Monoclinic Bi4Se2S3Te from first principles

Bi4Se2S3Te was derived from Bi4Se5Te (C2/m; itself made from Bi2Se3 by substitution) by replacing 60% of the Se by S in an ordered pattern.

We optimised the atoms and lattice with plane-wave PBE+D3(BJ) in GPAW, keeping the symmetry. We then ran the hybrid HSE06 (VASP) on the result. For comparison we relaxed it with the machine-learned potential PET-OMat-S+D3(BJ).

Computing times, on virtual CPUs of a shared server
Method | k-points | One run
PBE+D3(BJ) (GPAW) | 6×3×6 | 3.1 min on 8 CPUs
revTPSS (VASP) | 6×3×6 | not given
HSE06 (VASP) | 3×2×3 | not given
PET-OMat-S+D3(BJ) | n/a | under 1 s on 1 CPU
One run is the wall time to compute the 10-atom cell from scratch, at fixed geometry with those k-points, plus any analysis of its bands, orbitals and charges, which differs between methods.

Spin-orbit coupling is left out of the properties listed below, though the crystal holds Bi and Te. The formation energy's elemental references include the S8 molecule.

{"space_group": "Cm (No. 8)", "abc_angstrom": [19.006, 4.118, 7.118], "angles": [90, 97.3, 90], "sites": [["S", "2a", 0.3227, 0, 0.1126], ["Se", "2a", 0.1925, 0, 0.3989], ["S", "2a", 0.4957, 0, 0.5008], ["S", "2a", 0.8151, 0, 0.6043], ["Se", "2a", 0.6825, 0, 0.8875], ["Te", "2a", 0.9982, 0, 0.9998], ["Bi", "2a", 0.6085, 0, 0.2088], ["Bi", "2a", 0.8962, 0, 0.3108], ["Bi", "2a", 0.0987, 0, 0.6853], ["Bi", "2a", 0.3899, 0, 0.7912]]}

At 0 K, PET-OMat-S+D3(BJ) finds no imaginary vibration in a supercell of 80 atoms.

Method | Band gap (eV) | Formation energy (eV/atom) | Volume per atom (Å³) | Bulk modulus (GPa)
PBE+D3(BJ) | 0.43 | −0.371 | 27.63 | n/a
HSE06 | 0.91 | n/a | n/a | n/a
PET-OMat-S+D3(BJ) | n/a | −0.366 | 27.80 | 28

In PBE+D3(BJ) the gap is direct; the valence edge is mainly Se p and S p.